Relaxed structures: Y3Sc2InN6

One point defect at a time was put into Y3Sc2InN6: Y-on-Sc antisite; Sc-on-Y antisite (site 1 of 2); N interstitial. The perfect cell has 36 atoms. Its lattice was held, and the atoms relaxed.

Y3Sc2InN6 (P-3m1), relaxed in r2SCAN+D3(BJ):
{"group": "P-3m1", "cell": {"a": 3.34, "c": 16.224}, "sites": [["In", "1b", 0, 0, 0.5], ["N", "2c", 0, 0, 0.2641], ["N", "2d", "1/3", "2/3", 0.0882], ["N", "2d", "1/3", "2/3", 0.5825], ["Sc", "2d", "1/3", "2/3", 0.3429], ["Y", "1a", 0, 0, 0], ["Y", "2d", "1/3", "2/3", 0.8236]]}

A neutral Y-on-Sc antisite in Y3Sc2InN6 (P-3m1), 36-atom cell, relaxed in r2SCAN:
{"group": "P31m", "cell": {"a": 5.804, "c": 16.287}, "sites": [["In", "3c", 0, 0.3363, 0.5021], ["N", "1a", 0, 0, 0.0866], ["N", "1a", 0, 0, 0.5825], ["N", "2b", "1/3", "2/3", 0.0866], ["N", "2b", "1/3", "2/3", 0.5851], ["N", "3c", 0, 0.333, 0.7367], ["N", "3c", 0, 0.3414, 0.2616], ["N", "3c", 0, 0.6545, 0.4202], ["N", "3c", 0, 0.6666, 0.9114], ["Sc", "2b", "1/3", "2/3", 0.3417], ["Sc", "3c", 0, 0.6661, 0.6581], ["Y", "1a", 0, 0, 0.345], ["Y", "1a", 0, 0, 0.8234], ["Y", "2b", "1/3", "2/3", 0.8235], ["Y", "3c", 0, 0.3333, 0.9988], ["Y", "3c", 0, 0.6661, 0.174]]}

A neutral Y-on-Sc antisite in Y3Sc2InN6 (P-3m1), 36-atom cell, relaxed in PBEsol:
{"group": "P31m", "cell": {"a": 5.771, "c": 16.161}, "sites": [["In", "3c", 0, 0.336, 0.5021], ["N", "1a", 0, 0, 0.0866], ["N", "1a", 0, 0, 0.5833], ["N", "2b", "1/3", "2/3", 0.0866], ["N", "2b", "1/3", "2/3", 0.5858], ["N", "3c", 0, 0.333, 0.7367], ["N", "3c", 0, 0.3413, 0.2616], ["N", "3c", 0, 0.6545, 0.4197], ["N", "3c", 0, 0.6666, 0.9114], ["Sc", "2b", "1/3", "2/3", 0.3415], ["Sc", "3c", 0, 0.6661, 0.6582], ["Y", "1a", 0, 0, 0.345], ["Y", "1a", 0, 0, 0.8233], ["Y", "2b", "1/3", "2/3", 0.8235], ["Y", "3c", 0, 0.3333, 0.9987], ["Y", "3c", 0, 0.6663, 0.1739]]}

A neutral Y-on-Sc antisite in Y3Sc2InN6 (P-3m1), 36-atom cell, relaxed in r2SCAN+D3(BJ):
{"group": "P31m", "cell": {"a": 5.786, "c": 16.224}, "sites": [["In", "3c", 0, 0.3361, 0.5021], ["N", "1a", 0, 0, 0.0866], ["N", "1a", 0, 0, 0.5825], ["N", "2b", "1/3", "2/3", 0.0866], ["N", "2b", "1/3", "2/3", 0.585], ["N", "3c", 0, 0.333, 0.7365], ["N", "3c", 0, 0.3414, 0.2617], ["N", "3c", 0, 0.6545, 0.4203], ["N", "3c", 0, 0.6666, 0.9113], ["Sc", "2b", "1/3", "2/3", 0.3419], ["Sc", "3c", 0, 0.6661, 0.658], ["Y", "1a", 0, 0, 0.3451], ["Y", "1a", 0, 0, 0.8233], ["Y", "2b", "1/3", "2/3", 0.8234], ["Y", "3c", 0, 0.3333, 0.9987], ["Y", "3c", 0, 0.6662, 0.1741]]}

A neutral Sc-on-Y antisite (site 1 of 2) in Y3Sc2InN6 (P-3m1), 36-atom cell, relaxed in r2SCAN:
{"group": "P31m", "cell": {"a": 5.804, "c": 16.287}, "sites": [["In", "3c", 0, 0.6653, 0.499], ["N", "1a", 0, 0, 0.4159], ["N", "1a", 0, 0, 0.9135], ["N", "2b", "1/3", "2/3", 0.4156], ["N", "2b", "1/3", "2/3", 0.9135], ["N", "3c", 0, 0.3255, 0.0907], ["N", "3c", 0, 0.3331, 0.582], ["N", "3c", 0, 0.6665, 0.7367], ["N", "3c", 0, 0.6783, 0.2609], ["Sc", "1a", 0, 0, 0.1757], ["Sc", "1a", 0, 0, 0.6572], ["Sc", "2b", "1/3", "2/3", 0.6575], ["Sc", "3c", 0, 0.3275, 0.3405], ["Y", "2b", "1/3", "2/3", 0.1767], ["Y", "3c", 0, 0.3334, 0.8249], ["Y", "3c", 0, 0.6677, 0.0023]]}

A neutral Sc-on-Y antisite (site 1 of 2) in Y3Sc2InN6 (P-3m1), 36-atom cell, relaxed in PBEsol:
{"group": "P31m", "cell": {"a": 5.771, "c": 16.161}, "sites": [["In", "3c", 0, 0.6654, 0.499], ["N", "1a", 0, 0, 0.4153], ["N", "1a", 0, 0, 0.9136], ["N", "2b", "1/3", "2/3", 0.4148], ["N", "2b", "1/3", "2/3", 0.9135], ["N", "3c", 0, 0.3255, 0.0907], ["N", "3c", 0, 0.3332, 0.5827], ["N", "3c", 0, 0.6665, 0.7367], ["N", "3c", 0, 0.6782, 0.2609], ["Sc", "1a", 0, 0, 0.1757], ["Sc", "1a", 0, 0, 0.6574], ["Sc", "2b", "1/3", "2/3", 0.6576], ["Sc", "3c", 0, 0.3279, 0.3404], ["Y", "2b", "1/3", "2/3", 0.1766], ["Y", "3c", 0, 0.3333, 0.825], ["Y", "3c", 0, 0.6675, 0.0023]]}

A neutral Sc-on-Y antisite (site 1 of 2) in Y3Sc2InN6 (P-3m1), 36-atom cell, relaxed in r2SCAN+D3(BJ):
{"group": "P31m", "cell": {"a": 5.786, "c": 16.224}, "sites": [["In", "3c", 0, 0.6654, 0.4989], ["N", "1a", 0, 0, 0.4161], ["N", "1a", 0, 0, 0.9135], ["N", "2b", "1/3", "2/3", 0.4156], ["N", "2b", "1/3", "2/3", 0.9135], ["N", "3c", 0, 0.3254, 0.0908], ["N", "3c", 0, 0.3332, 0.5819], ["N", "3c", 0, 0.6666, 0.7365], ["N", "3c", 0, 0.6782, 0.2611], ["Sc", "1a", 0, 0, 0.1758], ["Sc", "1a", 0, 0, 0.6571], ["Sc", "2b", "1/3", "2/3", 0.6573], ["Sc", "3c", 0, 0.3278, 0.3406], ["Y", "2b", "1/3", "2/3", 0.1768], ["Y", "3c", 0, 0.3334, 0.8248], ["Y", "3c", 0, 0.6676, 0.0023]]}

A neutral N interstitial in Y3Sc2InN6 (P-3m1), 36-atom cell, spin-polarized, relaxed in r2SCAN:
37
Lattice="0 5.8043 0 -5.0267 -2.9022 0 0 0 16.2867" pbc="T T T"
N -1.676 1.499 1.103
N -3.429 -1.947 1.437
N -4.949 0.955 1.437
N -1.676 0.406 1.759
Y -5.006 -1.093 2.888
Y -3.372 1.809 2.888
Y -1.676 4.56 3.027
N -1.676 2.683 4.345
N -3.379 -0.161 4.36
N -4.999 2.741 4.36
Sc -4.989 0.844 5.632
Sc -1.676 0.845 5.601
Sc -3.388 3.747 5.632
N -3.35 1.825 6.826
N -0.001 1.825 6.826
N -1.676 4.725 6.821
In -3.344 -0.039 8.161
In -1.676 2.868 8.151
In -0.007 5.766 8.161
N -3.352 -1.901 9.489
N -5.025 1.001 9.489
N -1.676 1.003 9.489
Sc -1.676 -0.908 10.698
Sc -3.348 1.994 10.688
Sc -0.003 1.994 10.688
N -3.348 0.1 11.962
N -0.003 0.1 11.962
N -1.676 3.005 11.963
Y -3.364 -1.816 13.369
Y -5.014 1.086 13.369
Y -1.676 1.094 13.391
N -5.003 -0.815 14.795
N -1.676 -0.781 14.795
N -3.375 2.087 14.795
Y -1.676 3.17 16.152
Y -5.004 -2.786 16.258
Y -3.374 0.116 16.258

A neutral N interstitial in Y3Sc2InN6 (P-3m1), 36-atom cell, spin-polarized, relaxed in PBEsol:
37
Lattice="0 5.7711 0 -4.998 -2.8856 0 0 0 16.1611" pbc="T T T"
N -1.666 1.491 1.095
N -3.408 -1.937 1.426
N -4.922 0.949 1.426
N -1.666 0.401 1.744
Y -4.979 -1.09 2.868
Y -3.351 1.796 2.868
Y -1.666 4.53 3.004
N -3.357 -0.163 4.327
N -4.973 2.723 4.327
N -1.666 2.66 4.315
Sc -4.962 0.836 5.587
Sc -1.666 0.833 5.558
Sc -3.368 3.721 5.587
N -3.331 1.81 6.763
N -0.001 1.81 6.763
N -1.666 4.693 6.757
In -3.326 -0.038 8.098
In -1.666 2.851 8.089
In -0.006 5.733 8.098
N -3.334 -1.886 9.427
N -4.996 0.999 9.427
N -1.666 1.001 9.426
Sc -1.666 -0.898 10.617
Sc -3.33 1.988 10.608
Sc -0.002 1.988 10.608
N -3.33 0.103 11.869
N -0.002 0.103 11.869
N -1.666 2.992 11.869
Y -3.344 -1.804 13.267
Y -4.986 1.082 13.267
Y -1.666 1.091 13.285
N -4.976 -0.811 14.68
N -1.666 -0.771 14.678
N -3.354 2.075 14.68
Y -1.666 3.153 16.026
Y -4.976 -2.769 16.13
Y -3.354 0.116 16.13

A neutral N interstitial in Y3Sc2InN6 (P-3m1), 36-atom cell, spin-polarized, relaxed in r2SCAN+D3(BJ):
37
Lattice="0 5.7859 0 -5.0107 -2.893 0 0 0 16.2235" pbc="T T T"
N -1.67 1.497 1.102
N -3.417 -1.94 1.433
N -4.934 0.953 1.433
N -1.67 0.403 1.751
Y -4.991 -1.09 2.879
Y -3.36 1.803 2.879
Y -1.67 4.543 3.017
N -3.367 -0.16 4.345
N -4.984 2.733 4.345
N -1.67 2.674 4.334
Sc -4.975 0.841 5.611
Sc -1.67 0.841 5.582
Sc -3.376 3.734 5.611
N -3.34 1.82 6.801
N -0.001 1.82 6.801
N -1.67 4.711 6.795
In -3.334 -0.039 8.129
In -1.67 2.858 8.119
In -0.007 5.747 8.129
N -3.342 -1.897 9.451
N -5.01 0.996 9.451
N -1.67 0.999 9.451
Sc -3.338 1.987 10.645
Sc -0.003 1.987 10.645
Sc -1.67 -0.906 10.654
N -3.338 0.099 11.913
N -0.002 0.099 11.913
N -1.67 2.995 11.914
Y -3.353 -1.81 13.316
Y -4.998 1.083 13.316
Y -1.67 1.091 13.337
N -4.987 -0.813 14.738
N -1.67 -0.777 14.735
N -3.364 2.08 14.738
Y -1.67 3.163 16.089
Y -4.989 -2.776 16.195
Y -3.363 0.116 16.195
